Relaxed structures: HfZrSi2O8

One point defect at a time was put into HfZrSi2O8: Si vacancy (site 1 of 2); Si vacancy (site 2 of 2). The perfect cell has 36 atoms. Its lattice was held, and the atoms relaxed.

A neutral Si vacancy (site 2 of 2) in HfZrSi2O8 (I-4m2), 36-atom cell, spin-polarized, relaxed in PBEsol (Quantum ESPRESSO):
{"group": "I-4m2", "cell": {"a": 6.601, "c": 17.921}, "sites": [["Hf", "2a", 0, 0, 0], ["Hf", "4e", 0, 0, 0.3317], ["O", "8i", 0, 0.1832, 0.8938], ["O", "8i", 0, 0.184, 0.2278], ["O", "8i", 0, 0.1844, 0.5609], ["O", "8i", 0, 0.3139, 0.0233], ["O", "8i", 0, 0.315, 0.3563], ["O", "8i", 0, 0.3155, 0.6852], ["Si", "2b", 0, 0, 0.5], ["Si", "4e", 0, 0, 0.1672], ["Si", "4f", 0, 0.5, 0.0829], ["Zr", "2c", 0, 0.5, 0.25], ["Zr", "4f", 0, 0.5, 0.5861]]}
